Relaxed structures: YSc

Films of YSc with (11-20) faces were cut to different thicknesses. Each has the bulk's composition, and bare surfaces. The in-plane lattice was held at the bulk's, and all atoms relaxed.

The (11-20) surface of YSc (P-6m2), 5.2 Å film, relaxed in PBEsol (GPAW):
6
Lattice="5.3269 0 0 0 5.9673 0 0 0 16.4454" pbc="T T F"
Y 0 3.149 6.501
Sc 2.663 0.837 6.681
Y 0 0.13 8.223
Sc 2.663 3.832 8.223
Sc 2.663 0.837 9.764
Y 0 3.149 9.944
